Pb2HgS3 (Cmcm)

Pb2HgS3 was modelled from Pb2CdS3 (Cmcm; itself made from PbS by substitution) by replacing Cd by Hg.

Method
We optimised the atoms and lattice with plane-wave HSE06 in our DFT code, keeping the symmetry. For comparison we relaxed it with r2SCAN (our DFT code) and the machine-learned potential PET-MAD-S 1.6.

Computing times, on virtual CPUs of a shared AMD EPYC server
Method | k-points | One run
HSE06 (our DFT code) | 5×5×5 | 62 s on 6 CPUs
HSE06 (VASP) | 3×3×3 | not given
r2SCAN (our DFT code) | 5×5×5 | 70 s on 1 CPU
mBJ (VASP) | 5×5×5 | not given
TASK (VASP) | 5×5×5 | not given
TPSSh (VASP) | 3×3×3 | not given
PET-MAD-S 1.6 | n/a | under 1 s on 1 CPU
One run is the wall time to compute the 12-atom cell from scratch, at fixed geometry with those k-points, plus any analysis of its bands, orbitals and charges, which differs between methods. Semilocal runs correct the energies, forces and stresses of HSE06 (VASP) for a coarse k-mesh, and a single run's time leaves them out.

A machine-learned potential finds that this structure, once disturbed, distorts and gains at least 41 meV per atom. Spin-orbit coupling is left out of the properties listed below, though the crystal holds Hg and Pb. The formation energy's elemental references include the S8 molecule.

Properties
Method | Band gap (eV) | Formation energy (eV/atom) | Volume per atom (Å³) | Highest TO phonon at Γ (cm⁻¹)
HSE06 | 0.73 | −0.389 | 25.14 | n/a
r2SCAN | 0.29 | −0.483 | 25.15 | n/a
PET-MAD-S 1.6 | n/a | −0.492 | 25.26 | 265

In HSE06 the gap is indirect; the conduction edge is mainly Hg s and Pb p. Local-orbital LDA in the program CP2K disagrees on the band gap, giving 0.00 eV. PBEsol in our DFT code disagrees on the band gap, giving 0.00 eV.

Stability
At 0 K, PBEsol in our DFT code finds a vibration that is very soft or unstable.

Structure
The crystal is orthorhombic (Cmcm). Its primitive cell in extended XYZ format, in Å:
12
Lattice="3.0024 -8.4096 0 3.0024 8.4096 0 0 0 5.9748" pbc="T T T"
S 3.002 6.97 1.494
S 3.002 1.145 1.494
S 3.002 -3.892 1.494
S 3.002 -1.145 4.481
S 3.002 -6.97 4.481
S 3.002 3.892 4.481
Hg 3.002 1.355 4.481
Hg 3.002 -1.355 1.494
Pb 3.002 -4.17 4.481
Pb 3.002 7.095 4.481
Pb 3.002 4.17 1.494
Pb 3.002 -7.095 1.494